Trigonal Ni3ISn2N from first principles

The starting structure is that of Co3Sn2S2 (R-3m), with Co replaced by Ni and S replaced by equal parts of N and I in one ordered arrangement.

How was it computed?
PBEsol: plane-wave DFT (VASP), gave the structure
MACE-MPA-0: machine-learned potential, relaxed for itself

Computing times, on virtual CPUs of a shared server
Method | k-points | One run
PBEsol (VASP) | 9×9×9 | 2.5 min on 4 CPUs
MACE-MPA-0 | n/a | under 1 s on 1 CPU
One run is the wall time to compute the 7-atom cell from scratch, at fixed geometry with those k-points, plus any analysis of its bands, orbitals and charges, which differs between methods.

A machine-learned potential finds that this structure, once disturbed, distorts and gains at least 8 meV per atom. The density of states is a broadened average over interpolated bands, and can be 20% or more from the value at the Fermi level itself. The properties listed below are for a state with no moment on Ni. The formation energy's elemental references include the I2 molecule. The k-mesh alone can make changes of about 3% in the density of states, so its trend here is hardly resolved.

Where are the atoms?
The crystal is trigonal (R3m). Its primitive cell in fractional coordinates:
a, b, c = 5.3, 5.3, 5.3 Å; α, β, γ = 66.12°, 66.12°, 66.12°
N 0.7248 0.7248 0.7248
Ni 0.5304 0.96 0.96
Ni 0.96 0.5304 0.96
Ni 0.96 0.96 0.5304
Sn 0.5421 0.5421 0.5421
Sn 0.0037 0.0037 0.0037
I 0.2789 0.2789 0.2789

What does the calculation predict?
Formation energy (eV/atom): PBEsol gives −0.010, MACE-MPA-0 gives 0.037
Volume per atom (Å³): PBEsol gives 17.03, MACE-MPA-0 gives 17.38
Bulk modulus (GPa): MACE-MPA-0 gives 56
Density of states at E_F (states/eV per atom): PBEsol gives 0.47

It has no band gap in PBEsol.

What is known of its stability?
At 0 K, MACE-MPA-0 finds it unstable, with imaginary vibration in a supercell of 56 atoms (down to 46i cm⁻¹).